Relaxed structures: Mo2TiTe6

In Mo2TiTe6, a fraction x of the Mo atoms was replaced by Zr. Every composition used one cell of 9 atoms with 2 of these sites, and the atoms and the lattice relaxed.

Mo2TiTe6 (R-3), relaxed in BEEF-vdW (VASP):
{"group": "R-3", "cell": {"a": 6.248, "c": 21.988}, "sites": [["Mo", "6c", 0, 0, 0.3334], ["Te", "18f", 0.0001, 0.331, 0.9172], ["Ti", "3a", 0, 0, 0]]}

Mo2TiTe6 (R-3), relaxed in LDA (SIESTA):
{"group": "R-3", "cell": {"a": 6.174, "c": 20.162}, "sites": [["Mo", "6c", 0, 0, 0.3332], ["Te", "18f", 0.0001, 0.6694, 0.0889], ["Ti", "3a", 0, 0, 0]]}

ZrMoTiTe6 (R3), spin-polarized, relaxed in rVV10 (our DFT code):
{"group": "R3", "cell": {"a": 6.633, "c": 20.262}, "sites": [["Mo", "3a", 0, 0, 0.333], ["Te", "9b", 0.001, 0.3445, 0.7549], ["Te", "9b", 0.0021, 0.6571, 0.5784], ["Ti", "3a", 0, 0, 0.0003], ["Zr", "3a", 0, 0, 0.6667]]}

ZrMoTiTe6 (R3), spin-polarized, relaxed in BEEF-vdW (VASP):
{"group": "R3", "cell": {"a": 6.557, "c": 21.15}, "sites": [["Mo", "3a", 0, 0, 0.6669], ["Te", "9b", 0.0112, 0.3343, 0.5817], ["Te", "9b", 0.0118, 0.6765, 0.7517], ["Ti", "3a", 0, 0, 0.9997], ["Zr", "3a", 0, 0, 0.3333]]}

ZrMoTiTe6 (R3), spin-polarized, relaxed in LDA (SIESTA) (doubtful):
{"group": "R3", "cell": {"a": 6.387, "c": 19.543}, "sites": [["Mo", "3a", 0, 0, 0.667], ["Te", "9b", 0.0108, 0.3338, 0.5755], ["Te", "9b", 0.0111, 0.6762, 0.7578], ["Ti", "3a", 0, 0, 0.9997], ["Zr", "3a", 0, 0, 0.3333]]}

Zr2TiTe6 (R-3), relaxed in BEEF-vdW (VASP):
{"group": "R-3", "cell": {"a": 6.824, "c": 20.754}, "sites": [["Te", "18f", 0.0004, 0.3232, 0.0854], ["Ti", "3a", 0, 0, 0], ["Zr", "6c", 0, 0, 0.3332]]}
